Relaxed structures: InGaP2

The amount of Ge in InGaP2 was varied, by putting it in place of one P atom (next to 1 Ga and 3 In) in cells of 32 and 8 atoms. In each cell the atoms and the lattice relaxed.

InGaP2 (R3m), relaxed in BLYP (SIESTA):
{"group": "R3m", "cell": {"a": 4.15, "c": 40.739}, "sites": [["Ga", "3a", 0, 0, 0.0021], ["Ga", "3a", 0, 0, 0.7475], ["In", "3a", 0, 0, 0.2522], ["In", "3a", 0, 0, 0.4976], ["P", "3a", 0, 0, 0.1878], ["P", "3a", 0, 0, 0.4329], ["P", "3a", 0, 0, 0.6875], ["P", "3a", 0, 0, 0.9424]]}

Ge substituting for P (next to 1 Ga and 3 In) in InGaP2 (R3m), 6.25% Ge, spin-polarized, relaxed in PBEsol (Quantum ESPRESSO):
{"group": "R3m", "cell": {"a": 7.98, "c": 39.678}, "sites": [["Ga", "3a", 0, 0, 0.4957], ["Ga", "3a", 0, 0, 0.7525], ["Ga", "9b", 0.0001, 0.5001, 0.4974], ["Ga", "9b", 0.0013, 0.5007, 0.7524], ["Ge", "3a", 0, 0, 0.5558], ["In", "3a", 0, 0, 0.0041], ["In", "3a", 0, 0, 0.2475], ["In", "9b", 0.001, 0.5005, 0.0031], ["In", "9b", 0.1675, 0.335, 0.5827], ["P", "3a", 0, 0, 0.0674], ["P", "3a", 0, 0, 0.3115], ["P", "3a", 0, 0, 0.8122], ["P", "9b", 0.0004, 0.5002, 0.0673], ["P", "9b", 0.0015, 0.5007, 0.8117], ["P", "9b", 0.0017, 0.5008, 0.5571], ["P", "9b", 0.1678, 0.3356, 0.6461]]}

Ge substituting for P (next to 1 Ga and 3 In) in InGaP2 (R3m), 6.25% Ge, spin-polarized, relaxed in BLYP (SIESTA):
{"group": "R3m", "cell": {"a": 8.303, "c": 41.113}, "sites": [["Ga", "3a", 0, 0, 0.4964], ["Ga", "3a", 0, 0, 0.7524], ["Ga", "9b", 0.0013, 0.5006, 0.7523], ["Ga", "9b", 0.1668, 0.3335, 0.8308], ["Ge", "3a", 0, 0, 0.5564], ["In", "3a", 0, 0, 0.0037], ["In", "3a", 0, 0, 0.2477], ["In", "9b", 0.0008, 0.5004, 0.0027], ["In", "9b", 0.168, 0.336, 0.5826], ["P", "3a", 0, 0, 0.0671], ["P", "3a", 0, 0, 0.3119], ["P", "3a", 0, 0, 0.8122], ["P", "9b", 0.0003, 0.5002, 0.067], ["P", "9b", 0.0008, 0.5004, 0.5574], ["P", "9b", 0.001, 0.5005, 0.8116], ["P", "9b", 0.1678, 0.3355, 0.6462]]}

Ge substituting for P (next to 1 Ga and 3 In) in InGaP2 (R3m), 25% Ge, spin-polarized, relaxed in PBEsol (Quantum ESPRESSO):
8
Lattice="-3.9635 0 0 1.9818 3.4325 0 0 2.2884 -13.6323" pbc="T T T"
Ga 0 2.288 -13.411
P -1.982 3.433 -12.658
Ga -1.982 3.433 -10.3
P 0 4.577 -9.558
In 0 4.577 -7.022
P 0 2.288 -6.036
In 0 2.288 -3.533
Ge -1.982 3.433 -2.235

Ge substituting for P (next to 1 Ga and 3 In) in InGaP2 (R3m), 25% Ge, spin-polarized, relaxed in BLYP (SIESTA):
8
Lattice="-4.1396 0 0 2.0698 3.585 0 0 2.39 -14.1033" pbc="T T T"
Ga 0 2.39 -13.881
P -2.07 3.585 -13.093
Ga -2.07 3.585 -10.651
P 0 4.78 -9.88
In 0 4.78 -7.247
P 0 2.39 -6.26
In 0 2.39 -3.649
Ge -2.07 3.585 -2.329
